In2Al2As3Sb (Amm2)

This crystal was derived from In2Al2P3Sb (Amm2; itself made from InP by substitution) by replacing P by As.

Method
We optimised the atoms and lattice with plane-wave PBEsol in VASP, keeping the symmetry. We then ran the hybrid HSE06@PBE (GPAW) on the result. For comparison we relaxed it with the machine-learned potential PET-OMAD-S.

Computing times, on virtual CPUs of a shared server
Method | k-points | One run
PBEsol (VASP) | 7×4×4 | not given
r2SCAN (VASP) | 7×4×4 | not given
HSE06@PBE (GPAW) | 4×2×2 | 2.4 min on 2 CPUs
PET-OMAD-S | n/a | under 1 s on 1 CPU
One run is the wall time to compute the 8-atom cell from scratch, at fixed geometry with those k-points, plus any analysis of its bands, orbitals and charges, which differs between methods.

The hardness isn't simulated, but is estimated as 0.151 times the shear modulus, by Teter's empirical rule. In tests on known covalent crystals, that was typically within 20% of the measured hardness, and at times 50% off. It leaves out the hardening of real samples by alloying, dopants and other defects.

Structure
data_In2Al2As3Sb
_symmetry_space_group_name_H-M 'Amm2'
_symmetry_Int_Tables_number 38
_cell_length_a 4.249
_cell_length_b 8.459
_cell_length_c 11.996
_cell_angle_alpha 90
_cell_angle_beta 90
_cell_angle_gamma 90
loop_
_atom_site_label
_atom_site_fract_x
_atom_site_fract_y
_atom_site_fract_z
Al1 0.5 0 0.5105
Al2 0.5 0 0.9986
As1 0.5 0.2485 0.1154
As2 0 0 0.8852
In1 0 0.2587 0.2454
Sb1 0 0 0.3841

Properties
Property | PBEsol | HSE06@PBE | PET-OMAD-S
Band gap (eV) | 0.19 | 0.86 | n/a
Formation energy (eV/atom) | −0.224 | n/a | −0.228
Volume per atom (Å³) | 26.95 | n/a | 26.93
Bulk modulus (GPa) | 59 | n/a | 55
Vickers hardness estimate (GPa) | 4.4 | n/a | 4.1
Shear modulus (GPa) | 29 | n/a | 27

The PBEsol gap is so narrow that the bands may be crossed or inverted. The tight-binding model GFN1-xTB has no result, as it failed a test of convergence.

Stability
At 0 K, PBEsol finds no imaginary vibration at the zone centre.